Relaxed structures: Se5Te

Biaxial strain was applied to Se5Te in the (010) plane. Positive strain is tensile. The atoms and the rest of the lattice relaxed, so that the only stress is the imposed one.

Se5Te (C2), relaxed in LDA (CP2K):
{"group": "C2", "cell": {"a": 12.572, "b": 4.023, "c": 7.006, "beta": 123.49}, "sites": [["Se", "2b", 0, 0.7423, 0.5], ["Se", "4c", 0.1637, 0.368, 0.7907], ["Se", "4c", 0.1726, 0.8624, 0.3037], ["Te", "2a", 0, 0.2968, 0]]}

Se5Te (C2), -3% biaxial strain in the (010) plane, relaxed in PBE+D3(BJ) (VASP):
{"group": "C2", "cell": {"a": 12.298, "b": 4.222, "c": 6.927, "beta": 123.73}, "sites": [["Se", "2b", 0, 0.7273, 0.5], ["Se", "4c", 0.1641, 0.3711, 0.7931], ["Se", "4c", 0.1691, 0.8712, 0.3035], ["Te", "2a", 0, 0.2881, 0]]}

Se5Te (C2), -3% biaxial strain in the (010) plane, relaxed in LDA (CP2K):
{"group": "C2", "cell": {"a": 12.194, "b": 4.15, "c": 6.796, "beta": 123.49}, "sites": [["Se", "2b", 0, 0.7378, 0.5], ["Se", "4c", 0.1647, 0.368, 0.7958], ["Se", "4c", 0.1696, 0.8653, 0.3104], ["Te", "2a", 0, 0.2956, 0]]}

Se5Te (C2), -1.5% biaxial strain in the (010) plane, relaxed in PBE+D3(BJ) (VASP):
{"group": "C2", "cell": {"a": 12.488, "b": 4.147, "c": 7.035, "beta": 123.73}, "sites": [["Se", "2b", 0, 0.7306, 0.5], ["Se", "4c", 0.1636, 0.3713, 0.7911], ["Se", "4c", 0.1708, 0.8689, 0.3001], ["Te", "2a", 0, 0.2891, 0]]}

Se5Te (C2), -1.5% biaxial strain in the (010) plane, relaxed in LDA (CP2K):
{"group": "C2", "cell": {"a": 12.383, "b": 4.082, "c": 6.901, "beta": 123.49}, "sites": [["Se", "2b", 0, 0.7401, 0.5], ["Se", "4c", 0.1643, 0.3681, 0.7933], ["Se", "4c", 0.1712, 0.8639, 0.3074], ["Te", "2a", 0, 0.296, 0]]}

Se5Te (C2), +1.5% biaxial strain in the (010) plane, relaxed in PBE+D3(BJ) (VASP):
{"group": "C2", "cell": {"a": 12.868, "b": 4.03, "c": 7.249, "beta": 123.73}, "sites": [["Se", "2b", 0, 0.734, 0.5], ["Se", "4c", 0.1625, 0.3718, 0.7866], ["Se", "4c", 0.1736, 0.8659, 0.2924], ["Te", "2a", 0, 0.2906, 0]]}

Se5Te (C2), +1.5% biaxial strain in the (010) plane, relaxed in LDA (CP2K):
{"group": "C2", "cell": {"a": 12.76, "b": 3.97, "c": 7.111, "beta": 123.49}, "sites": [["Se", "2b", 0, 0.744, 0.5], ["Se", "4c", 0.1631, 0.3678, 0.7878], ["Se", "4c", 0.1739, 0.8614, 0.2999], ["Te", "2a", 0, 0.2975, 0]]}

Se5Te (C2), +3% biaxial strain in the (010) plane, relaxed in PBE+D3(BJ) (VASP):
{"group": "C2", "cell": {"a": 13.058, "b": 3.979, "c": 7.356, "beta": 123.73}, "sites": [["Se", "2b", 0, 0.7349, 0.5], ["Se", "4c", 0.1621, 0.3718, 0.7843], ["Se", "4c", 0.1747, 0.8649, 0.2885], ["Te", "2a", 0, 0.2918, 0]]}

Se5Te (C2), +3% biaxial strain in the (010) plane, relaxed in LDA (CP2K):
{"group": "C2", "cell": {"a": 12.948, "b": 3.921, "c": 7.216, "beta": 123.49}, "sites": [["Se", "2b", 0, 0.7455, 0.5], ["Se", "4c", 0.1626, 0.3675, 0.7848], ["Se", "4c", 0.175, 0.8605, 0.2959], ["Te", "2a", 0, 0.2985, 0]]}

Se5Te (C2), +3% biaxial strain in the (010) plane, other dimensions held, relaxed in PBE+D3(BJ) (VASP):
{"group": "C2", "cell": {"a": 13.058, "b": 4.085, "c": 7.356, "beta": 123.73}, "sites": [["Se", "2b", 0, 0.7267, 0.5], ["Se", "4c", 0.1623, 0.3754, 0.7829], ["Se", "4c", 0.1738, 0.8697, 0.2881], ["Te", "2a", 0, 0.283, 0]]}

Se5Te (C2), +3% biaxial strain in the (010) plane, other dimensions held, relaxed in LDA (CP2K):
{"group": "C2", "cell": {"a": 12.948, "b": 4.022, "c": 7.216, "beta": 123.49}, "sites": [["Se", "2b", 0, 0.7359, 0.5], ["Se", "4c", 0.1628, 0.3716, 0.784], ["Se", "4c", 0.1742, 0.8652, 0.2952], ["Te", "2a", 0, 0.2904, 0]]}
